Relaxed structures: HfVO4

In HfVO4, every V atom was replaced by Ti, Nb or Ta. Each began in the structure of HfVO4, and the atoms and the lattice relaxed within its symmetry.

HfNbO4 (I41md), relaxed in r2SCAN (doubtful: two programs disagree under PBEsol):
{"group": "I4_1md", "cell": {"a": 6.806, "c": 6.333}, "sites": [["Hf", "4a", 0, 0, 0.7544], ["Nb", "4a", 0, 0, 0.2565], ["O", "8b", 0, 0.195, 0.0031], ["O", "8b", 0, 0.1976, 0.4914]]}

HfNbO4 (I41md), relaxed in PBEsol (doubtful: two programs disagree under PBEsol):
{"group": "I4_1md", "cell": {"a": 6.803, "c": 6.276}, "sites": [["Hf", "4a", 0, 0, 0.5038], ["Nb", "4a", 0, 0, 0.0059], ["O", "8b", 0, 0.1958, 0.7544], ["O", "8b", 0, 0.1995, 0.2408]]}

HfNbO4 (I41md), relaxed in HSE06:
{"group": "I4_1md", "cell": {"a": 6.776, "c": 6.356}, "sites": [["Hf", "4a", 0, 0, 0.7541], ["Nb", "4a", 0, 0, 0.2566], ["O", "8b", 0, 0.1928, 0.0038], ["O", "8b", 0, 0.1947, 0.4909]]}

HfTaO4 (I41md), relaxed in PBEsol:
{"group": "I4_1md", "cell": {"a": 6.834, "c": 6.216}, "sites": [["Hf", "4a", 0, 0, 0.2475], ["O", "8b", 0, 0.2967, 0.7615], ["O", "8b", 0, 0.3023, 0.2417], ["Ta", "4a", 0, 0, 0.7461]]}

HfTaO4 (I41md), relaxed in HSE06:
{"group": "I4_1md", "cell": {"a": 6.88, "c": 6.168}, "sites": [["Hf", "4a", 0, 0, 0.2472], ["O", "8b", 0, 0.2924, 0.7617], ["O", "8b", 0, 0.2999, 0.2412], ["Ta", "4a", 0, 0, 0.7469]]}

HfTaO4 (I41md), held on the lattice of HfVO4, relaxed in r2SCAN:
{"group": "I4_1md", "cell": {"a": 6.636, "c": 6.088}, "sites": [["Hf", "4a", 0, 0, 0.7512], ["O", "8b", 0, 0.1985, 0.0075], ["O", "8b", 0, 0.2039, 0.49], ["Ta", "4a", 0, 0, 0.2539]]}

HfTaO4 (I41md), held on the lattice of HfVO4, relaxed in PBEsol:
{"group": "I4_1md", "cell": {"a": 6.607, "c": 6.069}, "sites": [["Hf", "4a", 0, 0, 0.2493], ["O", "8b", 0, 0.2963, 0.7601], ["O", "8b", 0, 0.3016, 0.2422], ["Ta", "4a", 0, 0, 0.7462]]}

HfTaO4 (I41md), held on the lattice of HfVO4, relaxed in HSE06:
{"group": "I4_1md", "cell": {"a": 6.636, "c": 6.081}, "sites": [["Hf", "4a", 0, 0, 0.2486], ["O", "8b", 0, 0.2934, 0.7616], ["O", "8b", 0, 0.3004, 0.2415], ["Ta", "4a", 0, 0, 0.7453]]}
